Relaxed structures: HfTa2Si6

Films of HfTa2Si6 with (001) faces were cut to different thicknesses. Each has the bulk's composition, and bare surfaces. Indices refer to the conventional cell of the ordered crystal (C222). On the hexagonal axes of the simpler crystal in which Hf and Ta aren't told apart, (001) is of the type {0001}. The in-plane lattice was held at the bulk's, and all atoms relaxed.

The (001) surface of HfTa2Si6 (C222), 6.6 Å film, relaxed in r2SCAN (VASP):
9
Lattice="4.8189 0.002 0 -2.3845 4.1876 0 0 0 17.4631" pbc="T T F"
Si -0.138 1.375 6.46
Si 2.572 2.815 6.46
Ta 2.409 0.001 6.647
Si 3.7 0.652 8.732
Hf 1.217 2.095 8.732
Si -1.266 3.538 8.732
Ta -1.192 2.094 10.816
Si 1.263 0.561 11.003
Si 1.171 3.629 11.003

The (001) surface of HfTa2Si6 (C222), 13.3 Å film, relaxed in r2SCAN (VASP):
18
Lattice="4.8189 0.002 0 -2.3845 4.1876 0 0 0 24.0954" pbc="T T F"
Si -0.156 1.347 6.435
Si 2.59 2.843 6.435
Ta 2.409 0.001 6.645
Hf 1.217 2.095 8.649
Si 3.7 0.64 8.75
Si -1.266 3.55 8.75
Si 1.173 0.667 10.945
Ta -1.192 2.094 10.946
Si 1.262 3.523 10.945
Ta 2.409 0.001 13.149
Si -0.001 1.349 13.151
Si 2.436 2.841 13.151
Si 3.711 0.658 15.346
Si -1.277 3.531 15.346
Hf 1.217 2.095 15.446
Ta -1.192 2.094 17.451
Si 1.247 0.532 17.661
Si 1.187 3.658 17.661

The (001) surface of HfTa2Si6 (C222), 19.9 Å film, relaxed in r2SCAN (VASP):
27
Lattice="4.8189 0.002 0 -2.3845 4.1876 0 0 0 30.7276" pbc="T T F"
Si -0.154 1.344 6.436
Si 2.588 2.845 6.436
Ta 2.409 0.001 6.646
Si 3.703 0.637 8.747
Hf 1.217 2.095 8.651
Si -1.269 3.552 8.747
Si 1.178 0.671 10.947
Ta -1.192 2.094 10.942
Si 1.256 3.518 10.947
Si -0.004 1.336 13.13
Si 2.439 2.854 13.13
Ta 2.409 0.001 13.157
Si 3.7 0.652 15.364
Hf 1.217 2.095 15.364
Si -1.265 3.537 15.364
Si 1.163 0.658 17.597
Ta -1.192 2.094 17.57
Si 1.272 3.532 17.597
Ta 2.409 0.001 19.786
Si 0 1.356 19.78
Si 2.434 2.834 19.78
Si 3.714 0.657 21.981
Si -1.28 3.533 21.981
Hf 1.217 2.095 22.077
Ta -1.192 2.094 24.082
Si 1.244 0.532 24.292
Si 1.19 3.658 24.292
